Relaxed structures: CaIrFeGe2

In CaIrFeGe2, every Ir atom was replaced by Co, Cu or Ru. Each began in the structure of CaIrFeGe2, and the atoms and the lattice relaxed within its symmetry.

CaIrFeGe2 (I-4m2), spin-polarized, relaxed in MS-B86bl (VASP) (doubtful):
{"group": "I-4m2", "cell": {"a": 4.066, "c": 10.52}, "sites": [["Ca", "2a", 0, 0, 0], ["Fe", "2d", 0, 0.5, 0.75], ["Ge", "4e", 0, 0, 0.3742], ["Ir", "2c", 0, 0.5, 0.25]]}

CaIrFeGe2 (I-4m2), spin-polarized, relaxed in r2SCAN (VASP) (doubtful):
{"group": "I-4m2", "cell": {"a": 4.065, "c": 10.685}, "sites": [["Ca", "2a", 0, 0, 0], ["Fe", "2d", 0, 0.5, 0.75], ["Ge", "4e", 0, 0, 0.3792], ["Ir", "2c", 0, 0.5, 0.25]]}

CaCoFeGe2 (I-4m2), spin-polarized, relaxed in r2SCAN (VASP) (doubtful):
{"group": "I-4m2", "cell": {"a": 3.965, "c": 10.664}, "sites": [["Ca", "2a", 0, 0, 0], ["Co", "2c", 0, 0.5, 0.25], ["Fe", "2d", 0, 0.5, 0.75], ["Ge", "4e", 0, 0, 0.378]]}

CaCuFeGe2 (I-4m2), spin-polarized, not the ground state, relaxed in r2SCAN (VASP) (doubtful):
{"group": "I-4m2", "cell": {"a": 4.107, "c": 10.34}, "sites": [["Ca", "2a", 0, 0, 0], ["Cu", "2c", 0, 0.5, 0.25], ["Fe", "2d", 0, 0.5, 0.75], ["Ge", "4e", 0, 0, 0.3757]]}

CaRuFeGe2 (I-4m2), spin-polarized, relaxed in LDA (Quantum ESPRESSO):
{"group": "I-4m2", "cell": {"a": 3.989, "c": 10.299}, "sites": [["Ca", "2a", 0, 0, 0], ["Fe", "2d", 0, 0.5, 0.75], ["Ge", "4e", 0, 0, 0.3744], ["Ru", "2c", 0, 0.5, 0.25]]}

CaRuFeGe2 (I-4m2), spin-polarized, relaxed in MS-B86bl (VASP):
{"group": "I-4m2", "cell": {"a": 4.005, "c": 10.903}, "sites": [["Ca", "2a", 0, 0, 0], ["Fe", "2d", 0, 0.5, 0.75], ["Ge", "4e", 0, 0, 0.3781], ["Ru", "2c", 0, 0.5, 0.25]]}

CaCoFeGe2 (I-4m2), held on the lattice of CaIrFeGe2, spin-polarized, relaxed in PBEsol (VASP):
{"group": "I-4m2", "cell": {"a": 4.062, "c": 10.261}, "sites": [["Ca", "2a", 0, 0, 0], ["Co", "2c", 0, 0.5, 0.25], ["Fe", "2d", 0, 0.5, 0.75], ["Ge", "4e", 0, 0, 0.3621]]}

CaCoFeGe2 (I-4m2), held on the lattice of CaIrFeGe2, spin-polarized, relaxed in r2SCAN (VASP) (doubtful):
{"group": "I-4m2", "cell": {"a": 4.065, "c": 10.685}, "sites": [["Ca", "2a", 0, 0, 0], ["Co", "2c", 0, 0.5, 0.25], ["Fe", "2d", 0, 0.5, 0.75], ["Ge", "4e", 0, 0, 0.3759]]}
